Ti2Ni2Ga (Cmmm)

The starting structure is a calculated one from the Alexandria database (agm002383626).

Structure relaxed by r2SCAN in a DFT program. Relaxed separately: PBEsol.

Computing times, on virtual CPUs of a shared AMD EPYC server
Method | k-points | One run
r2SCAN | 10×10×13 | 71 s on 1 CPU
PBEsol | 10×10×13 | 42 s on 1 CPU
r2SCAN (second run) | 10×10×13 | 88 s on 2 CPUs
HSE06 | 8×8×11 | 31 s on 6 CPUs
One run is the wall time to compute the 5-atom cell from scratch, at fixed geometry with those k-points, plus any analysis of its bands, orbitals and charges, which differs between methods.

The properties listed below are for a state with no moment on Ni. The plasma energy is the unscreened one, from the bands' slopes on the Fermi surface, which was sampled on a fine grid of its own, and not on the k-mesh. It is not the plasmon's energy, which is shifted by transitions between bands. Among metals that have been measured, Drude fits to optical data mostly come within 10% of such values for simple and noble metals. They are up to about 40% lower for transition metals and their compounds, and lower still for strongly correlated ones. The mean over directions is a root mean square. The product ρλ of resistivity and mean free path follows from the Fermi surface alone, which was sampled on a fine grid of its own, and not on the k-mesh. It assumes one mean free path λ for all electrons, and gives neither ρ nor λ by itself. The smaller it is, the less resistivity a thin film's or wire's surfaces add. As a guide to real films it is rough: among metals that have been measured, fits to resistivity against thickness match it for some, and are larger for most, at times tenfold. The mean over directions is a harmonic one.

data_Ti2Ni2Ga
_symmetry_space_group_name_H-M 'Cmmm'
_symmetry_Int_Tables_number 65
_cell_length_a 3.836
_cell_length_b 12.397
_cell_length_c 2.912
_cell_angle_alpha 90
_cell_angle_beta 90
_cell_angle_gamma 90
loop_
_atom_site_label
_atom_site_fract_x
_atom_site_fract_y
_atom_site_fract_z
Ti1 0 0.1319 0
Ni1 0 0.3071 0.5
Ga1 0 0.5 0.5

Method | Formation energy (eV/atom) | Volume per atom (Å³) | Drude plasma energy (mean over directions), in eV | Resistivity times mean free path, ρλ (mean over directions), in 10⁻¹⁶ Ω m²
r2SCAN | −0.453 | 13.85 | 4.36 | 9.64
PBEsol | −0.471 | 13.55 | 4.13 | 9.20

It has no band gap in r2SCAN, and the states at the Fermi level are mainly Ti d and Ni d. It has none in HSE06 either.

At 0 K, PBEsol finds an imaginary vibration in a supercell of 400 atoms, which may only come from too few k-points.